Cr7Ga (I4/mmm)

Cr7Ga was modelled from Fe7Ga (I4/mmm) by replacing Fe by Cr.

Method
PBEsol: plane-wave DFT (our DFT code), gave the structure
MACE-MPA-0: machine-learned potential, relaxed for itself
rMS-RPBEl: meta-GGA DFT (VASP), at the PBEsol geometry

Computing times, on virtual CPUs of a shared AMD EPYC server
Method | k-points | One run
PBEsol (our DFT code) | 10×10×10 | 1.9 min on 1 CPU
rMS-RPBEl (VASP) | 10×10×10 | not given
r2SCAN (our DFT code) | 10×10×10 | 1.8 min on 1 CPU
MACE-MPA-0 | n/a | under 1 s on 1 CPU
PBEsol+DMFT (w2dynamics) | 10×10×10 | not given
One run is the wall time to compute the 8-atom cell from scratch, at fixed geometry with those k-points, plus any analysis of its bands, orbitals and charges, which differs between methods. DMFT's k-points and times are for primitive cells, which can have fewer atoms, and one run covers its bands and all the iterations of its loop.

rMS-RPBEl is a regularised meta-GGA “made simple”, meant for molecules on metals. The density of states is a broadened average over interpolated bands, and can be 20% or more from the value at the Fermi level itself. Bulk Cr7Ga was computed with parallel spins. At its relaxed geometry under PBEsol, one antiparallel start ends within 15 meV per magnetic atom, so the true order is left open.

Structure
The crystal is tetragonal (I4/mmm). Its primitive cell in extended XYZ format, in Å:
8
Lattice="0 -4.0358 0 -4.0358 0 0 2.0179 -2.0179 -5.7228" pbc="T T T"
Cr 0 0 0
Cr -2.018 -2.018 -2.821
Cr 0 -4.036 -2.902
Cr -2.018 -4.036 -4.225
Cr 0 -2.018 -1.498
Cr 0 -2.018 -4.225
Cr -2.018 -4.036 -1.498
Ga -2.018 -2.018 0

Properties
Property | Method and value
Formation energy (eV/atom) | MACE-MPA-0 gives 0.029
Volume per atom (Å³) | MACE-MPA-0 gives 12.16
Bulk modulus (GPa) | MACE-MPA-0 gives 191
Density of states at E_F (states/eV per atom) | rMS-RPBEl gives 0.91

The hybrid HSE06 in our DFT code has no result, as its electronic state failed the program's own checks. The hybrid HSEsol in our DFT code has no result, as its electronic state failed the program's own checks. Dynamical mean-field theory (PBEsol+DMFT in w2dynamics; U = 4.5 eV and J = 0.7 eV on Cr d) describes the paramagnet at 600 K. Such results depend on U and J. The paramagnet is a Fermi liquid. It has a mass enhancement of 1.3 and no large unscreened d moment.

Stability
At 0 K, PBEsol finds no imaginary vibration at the zone centre. In PBEsol it is unstable against its elements.